Computed properties of Ti2Hf3WC3 (P3m1)

Ti2Hf3WC3 was modelled from Ti2Ta3WC3 (P3m1; itself made from Ta2C by substitution) by replacing Ta by Hf.

Method
The geometry is from PBEsol (420 eV cutoff) under symmetry constraints. Values from the hybrid HSE06 follow a separate relaxation.

Computing times, on virtual CPUs of a shared AMD EPYC server
Method | k-points | One run
PBEsol | 11×11×2 | 44 s on 1 CPU
r2SCAN | 11×11×2 | 72 s on 1 CPU
HSE06 | 10×10×2 | 1.8 min on 4 CPUs
HSE12s+SOC | 10×10×2 | 4.8 min on 16 CPUs
PBEsol+DMFT (w2dynamics) | 12×12×2 | not given
One run is the wall time to compute the 9-atom cell from scratch, at fixed geometry with those k-points, plus any analysis of its bands, orbitals and charges, which differs between methods. DMFT's k-points and times are for primitive cells, which can have fewer atoms, and one run covers its bands and all the iterations of its loop.

The formation energy's elemental references include diamond-cubic C. The resistivity is only the part that phonons cause in a perfect, ordered crystal, by the Boltzmann equation with harmonic phonons and no thermal expansion. In tests, half of 74 compounds measured 1.1 to 2 times r2SCAN's value, or 1.2 to 2.1 times PBEsol's, in part from their defects. A quarter measured more, carbides often several times as much, and a few about a third less than was computed. Spin-orbit coupling is left out, and can matter with Hf or W: in tests with Ta, W, Re, Ir and Pt, leaving it out put the resistivity 4 to 36% low. The mean over directions is the inverse of the mean conductivity, and is near a polycrystal's value. HSE06 tends to make a metal's bands too wide and its moments too large, so a GGA is often nearer to measurement.

Structure
The crystal is trigonal (P3m1). Its primitive cell in extended XYZ format, in Å:
9
Lattice="3.137 0 0 -1.5685 2.7167 0 0 0 15.0854" pbc="T T T"
C 0 1.811 15.061
C 0 1.811 5.038
C 0 1.811 10
Ti 0 0 3.938
Ti 1.568 0.906 11.121
Hf 1.568 0.906 1.265
Hf 1.568 0.906 6.375
Hf 0 0 13.766
W 0 0 8.863

Properties
Method | Formation energy (eV/atom) | Volume per atom (Å³) | Resistivity from phonons at 300 K (mean over directions), in μΩ cm | Bulk modulus (GPa)
PBEsol | −0.563 | 14.28 | 58.5 | 161
HSE06 | −0.591 | 14.55 | n/a | n/a

It has no band gap in PBEsol, and the states at the Fermi level are mainly Ti d and Hf d. It has none in HSE06 or HSE12s+SOC either. Dynamical mean-field theory (PBEsol+DMFT in w2dynamics; U = 3.7 eV and J = 0.57 eV on Ti d) describes the paramagnet at 600 K. Such results depend on U and J. The paramagnet is a Fermi liquid. It has a mass enhancement of 1.1 and no large unscreened d moment.

Stability
At 0 K, PBEsol finds no imaginary vibration in a supercell of 450 atoms, though r2SCAN in a DFT program finds an imaginary vibration in a supercell of 450 atoms, which may only come from too few k-points.